Relaxed structures: Ti17PbO18

A second Pb atom was put on Ti sites at different distances from the first, in Pb-doped TiO. All runs used one cell of 36 atoms, in which the atoms and the lattice relaxed.

Ti17PbO18 (R3m), relaxed in r2SCAN:
{"group": "R3m", "cell": {"a": 8.768, "c": 17.082}, "sites": [["O", "9b", 0.0301, 0.515, 0.6666], ["O", "9b", 0.0681, 0.534, 0.0002], ["O", "9b", 0.0707, 0.5353, 0.8313], ["O", "9b", 0.0711, 0.5356, 0.3333], ["O", "9b", 0.0711, 0.5356, 0.5008], ["O", "9b", 0.072, 0.536, 0.1678], ["Pb", "3a", 0, 0, 0.9997], ["Ti", "3a", 0, 0, 0.1667], ["Ti", "3a", 0, 0, 0.3333], ["Ti", "3a", 0, 0, 0.5005], ["Ti", "3a", 0, 0, 0.667], ["Ti", "3a", 0, 0, 0.8326], ["Ti", "18c", 0.0009, 0.3388, 0.084], ["Ti", "18c", 0.002, 0.3395, 0.916]]}

Ti17PbO18 (R3m), relaxed in PBEsol:
{"group": "R3m", "cell": {"a": 8.722, "c": 16.94}, "sites": [["O", "9b", 0.0291, 0.5145, 0.6666], ["O", "9b", 0.0676, 0.5338, 0.0002], ["O", "9b", 0.0706, 0.5353, 0.8316], ["O", "9b", 0.0708, 0.5354, 0.3333], ["O", "9b", 0.0711, 0.5356, 0.5006], ["O", "9b", 0.0718, 0.5359, 0.1678], ["Pb", "3a", 0, 0, 0.9997], ["Ti", "3a", 0, 0, 0.167], ["Ti", "3a", 0, 0, 0.3333], ["Ti", "3a", 0, 0, 0.5005], ["Ti", "3a", 0, 0, 0.6669], ["Ti", "3a", 0, 0, 0.8322], ["Ti", "18c", 0.0009, 0.3387, 0.0841], ["Ti", "18c", 0.002, 0.3393, 0.9159]]}

Ti8PbO9 (R3m), close pair, relaxed in r2SCAN:
{"group": "R3m", "cell": {"a": 8.91, "c": 17.087}, "sites": [["O", "9b", 0.0312, 0.5156, 0.8308], ["O", "9b", 0.0313, 0.5157, 0.6683], ["O", "9b", 0.0693, 0.5346, 0.9976], ["O", "9b", 0.0695, 0.5348, 0.4993], ["O", "9b", 0.0706, 0.5353, 0.3349], ["O", "9b", 0.0709, 0.5354, 0.1694], ["Pb", "3a", 0, 0, 0.1722], ["Pb", "3a", 0, 0, 0.9924], ["Ti", "3a", 0, 0, 0.3364], ["Ti", "3a", 0, 0, 0.5008], ["Ti", "3a", 0, 0, 0.6686], ["Ti", "3a", 0, 0, 0.8287], ["Ti", "18c", 0.0041, 0.3495, 0.0833], ["Ti", "18c", 0.0055, 0.3381, 0.2501]]}

Ti8PbO9 (R3m), close pair, relaxed in PBEsol:
{"group": "R3m", "cell": {"a": 8.857, "c": 16.958}, "sites": [["O", "9b", 0.0301, 0.5151, 0.831], ["O", "9b", 0.0302, 0.5151, 0.668], ["O", "9b", 0.0688, 0.5344, 0.9981], ["O", "9b", 0.07, 0.535, 0.4996], ["O", "9b", 0.0703, 0.5351, 0.169], ["O", "9b", 0.071, 0.5355, 0.3344], ["Pb", "3a", 0, 0, 0.1721], ["Pb", "3a", 0, 0, 0.9927], ["Ti", "3a", 0, 0, 0.3366], ["Ti", "3a", 0, 0, 0.5006], ["Ti", "3a", 0, 0, 0.6683], ["Ti", "3a", 0, 0, 0.8287], ["Ti", "18c", 0.0034, 0.3479, 0.0833], ["Ti", "18c", 0.0056, 0.3378, 0.2501]]}

Ti8PbO9 (R3m), middle pair, relaxed in r2SCAN:
{"group": "R3m", "cell": {"a": 8.914, "c": 16.95}, "sites": [["O", "9b", 0.0262, 0.5131, 0.6666], ["O", "9b", 0.0269, 0.5135, 0], ["O", "9b", 0.0687, 0.5344, 0.3335], ["O", "9b", 0.0702, 0.5351, 0.8326], ["O", "9b", 0.0718, 0.5359, 0.1655], ["O", "9b", 0.0721, 0.536, 0.5019], ["Pb", "3a", 0, 0, 0.333], ["Pb", "3a", 0, 0, 0.9998], ["Ti", "3a", 0, 0, 0.1658], ["Ti", "3a", 0, 0, 0.5006], ["Ti", "3a", 0, 0, 0.667], ["Ti", "3a", 0, 0, 0.8334], ["Ti", "18c", 0.0055, 0.3383, 0.4179], ["Ti", "18c", 0.0059, 0.3383, 0.2488]]}

Ti8PbO9 (R3m), middle pair, relaxed in PBEsol:
{"group": "R3m", "cell": {"a": 8.86, "c": 16.834}, "sites": [["O", "9b", 0.0254, 0.5127, 0.6666], ["O", "9b", 0.0256, 0.5128, 0], ["O", "9b", 0.0682, 0.5341, 0.3334], ["O", "9b", 0.0705, 0.5352, 0.8325], ["O", "9b", 0.0718, 0.5359, 0.1659], ["O", "9b", 0.0722, 0.5361, 0.5016], ["Pb", "3a", 0, 0, 0.3332], ["Pb", "3a", 0, 0, 0.9997], ["Ti", "3a", 0, 0, 0.1659], ["Ti", "3a", 0, 0, 0.5007], ["Ti", "3a", 0, 0, 0.6669], ["Ti", "3a", 0, 0, 0.8331], ["Ti", "18c", 0.0054, 0.3378, 0.4179], ["Ti", "18c", 0.0056, 0.3377, 0.2488]]}

Ti8PbO9 (R3m), far pair, relaxed in r2SCAN:
{"group": "R3m", "cell": {"a": 8.922, "c": 8.478}, "sites": [["O", "9b", 0.0289, 0.5144, 0.6647], ["O", "9b", 0.0687, 0.5343, 0.9974], ["O", "9b", 0.071, 0.5355, 0.3376], ["Pb", "3a", 0, 0, 0.9999], ["Ti", "3a", 0, 0, 0.3354], ["Ti", "3a", 0, 0, 0.6665], ["Ti", "18c", 0.0004, 0.3265, 0.4999]]}

Ti8PbO9 (R3m), far pair, relaxed in PBEsol:
{"group": "R3m", "cell": {"a": 8.869, "c": 8.417}, "sites": [["O", "9b", 0.0282, 0.5141, 0.6648], ["O", "9b", 0.0687, 0.5343, 0.9981], ["O", "9b", 0.0711, 0.5356, 0.3368], ["Pb", "3a", 0, 0, 0], ["Ti", "3a", 0, 0, 0.3353], ["Ti", "3a", 0, 0, 0.6662], ["Ti", "18c", 0.0065, 0.3397, 0.1666]]}
